Relaxed structures: Cu

Biaxial strain was applied to pure Cu in the (10-10) plane. Positive strain is tensile. The atoms and the rest of the lattice relaxed, so that the only stress is the imposed one.

Cu (P63/mmc), +0.75% biaxial strain in the (10-10) plane, relaxed in PBEsol (VASP):
{"group": "Cmcm", "cell": {"a": 2.542, "b": 4.339, "c": 4.152}, "sites": [["Cu", "4c", 0, 0.3316, 0.75]]}

Cu (P63/mmc), +1.5% biaxial strain in the (10-10) plane, relaxed in PBEsol (VASP):
{"group": "Cmcm", "cell": {"a": 2.561, "b": 4.306, "c": 4.183}, "sites": [["Cu", "4c", 0, 0.3298, 0.75]]}

Cu (P63/mmc), +2.25% biaxial strain in the (10-10) plane, relaxed in PBEsol (VASP):
{"group": "Cmcm", "cell": {"a": 2.58, "b": 4.275, "c": 4.214}, "sites": [["Cu", "4c", 0, 0.3279, 0.75]]}

Cu (P63/mmc), +2.25% biaxial strain in the (10-10) plane, other dimensions held, relaxed in PBEsol (VASP):
{"group": "Cmcm", "cell": {"a": 2.58, "b": 4.371, "c": 4.214}, "sites": [["Cu", "4c", 0, 0.3311, 0.75]]}
